Relaxed structures: CoF3

Films of CoF3 with (10-10) faces were cut to different thicknesses. Each has the bulk's composition, and bare surfaces. The in-plane lattice was held at the bulk's, and all atoms relaxed.

CoF3 (R-3c), spin-polarized, not the ground state, relaxed in PBE:
{"group": "R-3c", "cell": {"a": 5.103, "c": 13.143}, "sites": [["Co", "6b", 0, 0, 0], ["F", "18e", 0, 0.3982, 0.25]]}

The (10-10) surface of CoF3 (R-3c), 4.4 Å film, spin-polarized, not the ground state, relaxed in PBE:
24
Lattice="13.1439 0 0 0 5.1037 0 0 0 16.5222" pbc="T T F"
F 8.302 1.813 5.763
F 1.73 3.291 5.763
F 10.898 1.444 6.949
F 4.326 3.66 6.949
F 3.382 1.152 7.1
F 9.954 3.952 7.1
Co 9.097 2.217 7.245
Co 2.525 2.887 7.245
F 6.115 0.955 7.856
F 12.687 4.149 7.856
Co 4.381 0 8.261
Co 10.953 0 8.261
F 1.095 2.026 8.261
F 7.667 3.077 8.261
F 9.22 0.955 8.666
F 2.648 4.149 8.666
Co 6.238 2.217 9.277
Co 12.81 2.887 9.277
F 11.953 1.152 9.422
F 5.381 3.952 9.422
F 4.437 1.444 9.573
F 11.009 3.66 9.573
F 7.032 1.813 10.76
F 0.46 3.291 10.76

The (10-10) surface of CoF3 (R-3c), 5.9 Å film, spin-polarized, not the ground state, relaxed in PBE:
32
Lattice="13.1439 0 0 0 5.1037 0 0 0 17.9956" pbc="T T F"
F 7.948 1.781 5.839
F 1.376 3.322 5.839
F 12.07 0.63 6.763
F 3.277 0.987 6.826
F 9.849 4.117 6.826
F 5.498 4.474 6.763
Co 2.18 2.423 7.082
Co 8.752 2.681 7.082
Co 11.137 0.029 8.115
F 9.81 1.512 8.088
F 3.238 3.592 8.088
Co 4.565 5.075 8.115
F 5.486 1.669 8.375
F 1.025 1.833 8.433
F 7.597 3.271 8.433
F 12.058 3.435 8.375
F 3.356 0.719 9.563
F 12.039 0.883 9.621
F 5.467 4.221 9.621
F 9.928 4.385 9.563
F 7.716 1.04 9.907
Co 6.388 2.523 9.88
Co 12.96 2.581 9.88
F 1.144 4.064 9.907
Co 2.201 0.129 10.913
Co 8.773 4.974 10.913
F 1.104 1.565 11.17
F 5.455 1.922 11.233
F 12.027 3.182 11.233
F 7.676 3.539 11.17
F 9.577 0.771 12.156
F 3.005 4.333 12.156

The (10-10) surface of CoF3 (R-3c), 7.4 Å film, spin-polarized, not the ground state, relaxed in PBE:
40
Lattice="13.1439 0 0 0 5.1037 0 0 0 19.469" pbc="T T F"
F 8.17 1.743 5.582
F 1.598 3.36 5.582
F 3.282 0.97 6.843
F 9.854 4.133 6.843
F 11.951 0.635 6.887
Co 2.242 2.461 6.916
Co 8.814 2.643 6.916
F 5.379 4.469 6.887
F 9.719 1.535 8.106
F 0.969 1.87 8.137
F 7.541 3.234 8.137
F 3.147 3.569 8.106
Co 11.021 0.033 8.253
Co 4.449 5.07 8.253
F 5.395 1.635 8.494
F 11.967 3.469 8.494
F 12.062 1.002 9.621
F 5.49 4.102 9.621
F 3.286 0.552 9.734
Co 0 2.552 9.734
Co 6.572 2.552 9.734
F 9.858 4.552 9.734
F 7.654 1.002 9.848
F 1.082 4.102 9.848
F 1.177 1.635 10.975
F 7.749 3.469 10.975
Co 8.695 0.033 11.216
Co 2.123 5.07 11.216
F 5.603 1.87 11.332
F 12.175 3.234 11.332
F 9.997 1.535 11.363
F 3.425 3.569 11.363
F 7.765 0.635 12.582
F 3.29 0.97 12.626
Co 4.329 2.461 12.553
Co 10.901 2.643 12.553
F 9.862 4.133 12.626
F 1.193 4.469 12.582
F 11.546 1.743 13.886
F 4.974 3.36 13.886
